Relaxed structures: GeSi2N4

Biaxial strain was applied to GeSi2N4 in the (11-20) plane. Positive strain is tensile. Indices refer to the conventional cell of the ordered crystal (R3m). On the cubic axes of the simpler crystal in which Si and Ge aren't told apart, (11-20) is of the type {110}. The atoms and the rest of the lattice relaxed, so that the only stress is the imposed one.

GeSi2N4 (R3m), +1.2% biaxial strain in the (11-20) plane, relaxed in LDA (VASP):
{"group": "Cm", "cell": {"a": 9.73, "b": 5.528, "c": 5.637, "beta": 125.12}, "sites": [["Ge", "2a", 0.3749, 0, 0.1248], ["Ge", "2a", 0.4999, 0.5, 0.9973], ["N", "2a", 0.1182, 0.5, 0.8556], ["N", "2a", 0.1229, 0.5, 0.3915], ["N", "2a", 0.1308, 0, 0.8538], ["N", "2a", 0.1357, 0, 0.4066], ["N", "4b", 0.3612, 0.2319, 0.8526], ["N", "4b", 0.3845, 0.2394, 0.3928], ["Si", "2a", 0.251, 0.5, 0.2543], ["Si", "2a", 0.3746, 0, 0.6249], ["Si", "4b", 0.1252, 0.2499, 0.6252]]}

GeSi2N4 (R3m), +2.4% biaxial strain in the (11-20) plane, relaxed in LDA (VASP):
{"group": "Cm", "cell": {"a": 9.846, "b": 5.508, "c": 5.704, "beta": 125.12}, "sites": [["Ge", "2a", 0.0008, 0, 0.9977], ["Ge", "2a", 0.3749, 0, 0.1246], ["N", "2a", 0.1176, 0.5, 0.8546], ["N", "2a", 0.1221, 0.5, 0.3908], ["N", "2a", 0.1316, 0, 0.8541], ["N", "2a", 0.1362, 0, 0.4076], ["N", "4b", 0.361, 0.2321, 0.8522], ["N", "4b", 0.3845, 0.2394, 0.3931], ["Si", "2a", 0.2507, 0.5, 0.2544], ["Si", "2a", 0.3745, 0, 0.6248], ["Si", "4b", 0.1254, 0.2501, 0.6254]]}

GeSi2N4 (R3m), +3.6% biaxial strain in the (11-20) plane, relaxed in LDA (VASP):
{"group": "Cm", "cell": {"a": 9.961, "b": 5.49, "c": 5.771, "beta": 125.12}, "sites": [["Ge", "2a", 0.0015, 0, 0.998], ["Ge", "2a", 0.3748, 0, 0.1244], ["N", "2a", 0.117, 0.5, 0.8533], ["N", "2a", 0.1213, 0.5, 0.3905], ["N", "2a", 0.1323, 0, 0.8543], ["N", "2a", 0.1367, 0, 0.4089], ["N", "4b", 0.3609, 0.2323, 0.8519], ["N", "4b", 0.3843, 0.2393, 0.3931], ["Si", "2a", 0.2505, 0.5, 0.2548], ["Si", "2a", 0.3743, 0, 0.6246], ["Si", "4b", 0.1256, 0.2503, 0.6256]]}

GeSi2N4 (R3m), +3.6% biaxial strain in the (11-20) plane, other dimensions held, relaxed in LDA (VASP):
{"group": "Cm", "cell": {"a": 9.961, "b": 5.551, "c": 5.771, "beta": 125.12}, "sites": [["Ge", "2a", 0.0006, 0, 0.9972], ["Ge", "2a", 0.3748, 0, 0.1245], ["N", "2a", 0.1173, 0.5, 0.8532], ["N", "2a", 0.1217, 0.5, 0.3912], ["N", "2a", 0.132, 0, 0.8538], ["N", "2a", 0.1365, 0, 0.4089], ["N", "4b", 0.3609, 0.2317, 0.8521], ["N", "4b", 0.3844, 0.239, 0.393], ["Si", "2a", 0.251, 0.5, 0.2552], ["Si", "2a", 0.3743, 0, 0.6247], ["Si", "4b", 0.1256, 0.2501, 0.6256]]}
